Relaxed structures: GdAlO3

In GdAlO3, every Gd atom was replaced by Y, La or Nd. Each began in the structure of GdAlO3, and the atoms and the lattice relaxed within its symmetry.

GdAlO3 (Pm-3m), spin-polarized, unstable to distortion according to a learned potential, relaxed in PBE (VASP):
{"group": "Pm-3m", "cell": {"a": 3.737}, "sites": [["Al", "1b", 0.5, 0.5, 0.5], ["Gd", "1a", 0, 0, 0], ["O", "3c", 0, 0.5, 0.5]]}

NdAlO3 (Pm-3m), spin-polarized, unstable to distortion according to a learned potential, relaxed in PBE (VASP):
{"group": "Pm-3m", "cell": {"a": 3.762}, "sites": [["Al", "1b", 0.5, 0.5, 0.5], ["Nd", "1a", 0, 0, 0], ["O", "3c", 0, 0.5, 0.5]]}

NdAlO3 (Pm-3m), held on the lattice of GdAlO3, spin-polarized, relaxed in PBE (VASP):
{"group": "Pm-3m", "cell": {"a": 3.737}, "sites": [["Al", "1b", 0.5, 0.5, 0.5], ["Nd", "1a", 0, 0, 0], ["O", "3c", 0, 0.5, 0.5]]}
